Relaxed structures: Nb2CN

One point defect at a time was put into Nb2CN: C vacancy; N vacancy; Nb vacancy. The perfect cell has 28 atoms. Its lattice was held, and the atoms relaxed.

A neutral C vacancy in Nb2CN (R-3m), 28-atom cell, relaxed in PBEsol (VASP):
{"group": "R-3", "cell": {"a": 8.271, "c": 15.347}, "sites": [["C", "18f", 0.0482, 0.8099, 0.6662], ["N", "3b", 0, 0, 0.5], ["N", "18f", 0.0478, 0.8091, 0.1675], ["Nb", "6c", 0, 0, 0.2547], ["Nb", "18f", 0.0474, 0.8073, 0.4115], ["Nb", "18f", 0.0482, 0.8117, 0.9198]]}

A neutral N vacancy in Nb2CN (R-3m), 28-atom cell, relaxed in PBEsol (VASP):
{"group": "R-3", "cell": {"a": 8.271, "c": 15.347}, "sites": [["C", "3b", 0, 0, 0.5], ["C", "18f", 0.0472, 0.8102, 0.1647], ["N", "18f", 0.0473, 0.8102, 0.6667], ["Nb", "6c", 0, 0, 0.2426], ["Nb", "18f", 0.0487, 0.8107, 0.422], ["Nb", "18f", 0.0499, 0.8038, 0.9129]]}

A neutral Nb vacancy in Nb2CN (R-3m), 28-atom cell, relaxed in PBEsol (VASP):
{"group": "R3", "cell": {"a": 8.271, "c": 15.347}, "sites": [["C", "3a", 0, 0, 0.2128], ["C", "9b", 0.0503, 0.8105, 0.8812], ["C", "9b", 0.1432, 0.4269, 0.2139], ["N", "3a", 0, 0, 0.7127], ["N", "9b", 0.053, 0.8028, 0.3796], ["N", "9b", 0.1416, 0.4287, 0.7135], ["Nb", "3a", 0, 0, 0.9585], ["Nb", "9b", 0.0483, 0.8156, 0.6234], ["Nb", "9b", 0.0528, 0.8088, 0.1363], ["Nb", "9b", 0.1417, 0.4214, 0.4686], ["Nb", "9b", 0.1563, 0.435, 0.9653]]}
